Relaxed structures: InTaN2O

In InTaN2O at 12 GPa, every N atom was replaced by P, As or Sb. Each began in the structure of InTaN2O, and the atoms and the lattice relaxed at 12 GPa within its symmetry.

InTaP2O (C2/m), at 12 GPa, relaxed in PBEsol (VASP):
{"group": "C2/m", "cell": {"a": 7.58, "b": 9.474, "c": 6.066, "beta": 128.65}, "sites": [["In", "4i", 0.2499, 0, 0.4998], ["O", "4g", 0, 0.2499, 0], ["P", "4h", 0, 0.1781, 0.5], ["P", "4i", 0.1779, 0.5, 0.8563], ["Ta", "4e", 0.25, 0.25, 0]]}

InTaAs2O (C2/m), at 12 GPa, relaxed in PBEsol (VASP):
{"group": "C2/m", "cell": {"a": 7.585, "b": 9.812, "c": 6.201, "beta": 127.7}, "sites": [["As", "4h", 0, 0.3163, 0.5], ["As", "4i", 0.1838, 0, 0.8675], ["In", "4i", 0.2499, 0, 0.4998], ["O", "4g", 0, 0.2499, 0], ["Ta", "4e", 0.25, 0.25, 0]]}

InTaSb2O (C2/m), at 12 GPa, relaxed in PBEsol (VASP):
{"group": "C2/m", "cell": {"a": 7.587, "b": 10.458, "c": 6.457, "beta": 125.53}, "sites": [["In", "4i", 0.2208, 0, 0.4367], ["O", "4g", 0, 0.2345, 0], ["Sb", "4h", 0, 0.1927, 0.5], ["Sb", "4i", 0.1477, 0.5, 0.8848], ["Ta", "4e", 0.25, 0.25, 0]]}
